La3YSe8 (Cm)

La3YSe8 was built from LaO2 (C2/m) by replacing O by Se, then replacing 25% of the La by Y in an ordered pattern.

Structure relaxed by PBEsol in our DFT code. Also run on that structure: the hybrid HSE06 (VASP).

Computing times, on virtual CPUs of a shared AMD EPYC server
Method | k-points | One run
PBEsol (our DFT code) | 5×3×5 | 2 min on 1 CPU
HSE06 (VASP) | 3×2×3 | not given
One run is the wall time to compute the 12-atom cell from scratch, at fixed geometry with those k-points, plus any analysis of its bands, orbitals and charges, which differs between methods.

Property | Method and value
Band gap (eV) | PBEsol gives 1.01, HSE06 gives 1.77
Formation energy (eV/atom) | PBEsol gives −1.641
Volume per atom (Å³) | PBEsol gives 27.72
Mean static permittivity | PBEsol gives 21.0
Bulk modulus (GPa) | PBEsol gives 61
Harmonic-mean electron mass (m_e) | PBEsol gives 0.328
Harmonic-mean hole mass (m_e) | PBEsol gives 0.46
Long-wavelength refractive index | PBEsol gives 3.17
Shear modulus (GPa) | PBEsol gives 17
Debye temperature from elasticity (K) | PBEsol gives 194

In PBEsol the gap is indirect; the valence edge is mainly Se p; the conduction edge is mainly Se p and La d. r2SCAN in our DFT code has no result, as its relaxation didn't settle in 14 steps. The hybrid HSE06 in our DFT code has no result, as its relaxation didn't settle in 14 steps.

At 0 K, PBEsol finds no imaginary vibration at the zone centre.

The crystal is monoclinic, Cm (No. 8), with a = 16.284 Å, b = 5.285 Å, c = 8.239 Å, β = 110.2°. Its sites are Se 2a (0.5752, 0, 0.729), 2a (0.0684, 0, 0.225), 2a (0.9216, 0, 0.778), 2a (0.4199, 0, 0.258), 2a (0.7053, 0, 0.104), 2a (0.1976, 0, 0.604), 2a (0.8057, 0, 0.406), 2a (0.3048, 0, 0.904); Y 2a (0.8832, 0, 0.088); La 2a (0.3821, 0, 0.591), 2a (0.6181, 0, 0.406), 2a (0.1179, 0, 0.910). La has 8 Se at 2.95 to 3.27 Å; Y has 8 Se at 2.83 to 3.28 Å.